MgCdZn2Se4 (Cm)

This crystal was built from MgCdZn2Te4 (Cm; itself made from ZnTe by substitution) by replacing Te by Se.

How was it computed?
PBEsol: plane-wave DFT (VASP), gave the structure
HSE06@PBE: hybrid DFT (GPAW), at the PBEsol geometry
MACE-MPA-0: machine-learned potential, relaxed for itself
GLLB-SC: DFT with a model potential (GPAW), at the PBEsol geometry

Computing times, on virtual CPUs of a shared server
Method | k-points | One run
PBEsol (VASP) | 6×4×6 | not given
GLLB-SC (GPAW) | 6×4×6 | 4.1 min on 2 CPUs
HSE06@PBE (GPAW) | 3×2×3 | 4.2 min on 4 CPUs
MACE-MPA-0 | n/a | under 1 s on 1 CPU
One run is the wall time to compute the 8-atom cell from scratch, at fixed geometry with those k-points, plus any analysis of its bands, orbitals and charges, which differs between methods.

Where are the atoms?
The crystal is monoclinic (Cm). Its primitive cell in fractional coordinates:
a, b, c = 4.111, 7.157, 7.939 Å; α, β, γ = 117.51°, 105.01°, 90°
Mg 0.7528 0.0874 0.5056
Zn 0.5036 0.1688 0.0072
Zn 0.2459 0.582 0.4919
Cd 0.9974 0.6637 0.9948
Se 0.1914 0.851 0.3828
Se 0.943 0.2572 0.886
Se 0.6871 0.3611 0.3742
Se 0.4288 0.7788 0.8576

Mg has 4 Se at 2.54 to 2.60 Å; Zn has 4 Se at 2.44 to 2.48 Å; Cd has 4 Se at 2.61 to 2.62 Å.

What is known of its stability?
At 0 K, MACE-MPA-0 finds no imaginary vibration in a supercell of 16 atoms.

What does the calculation predict?
Property | Method and value
Band gap (eV) | PBEsol gives 1.18, HSE06@PBE gives 2.24, GLLB-SC gives 2.42
Formation energy (eV/atom) | PBEsol gives −0.759, MACE-MPA-0 gives −0.821
Volume per atom (Å³) | PBEsol gives 24.77, MACE-MPA-0 gives 26.18
Bulk modulus (GPa) | MACE-MPA-0 gives 48
Harmonic-mean electron mass (m_e) | PBEsol gives 0.105, GLLB-SC gives 0.144
Harmonic-mean hole mass (m_e) | PBEsol gives 0.28, GLLB-SC gives 0.36

In PBEsol the gap is direct; the valence edge is mainly Se p; the conduction edge is mainly Se s and Zn s.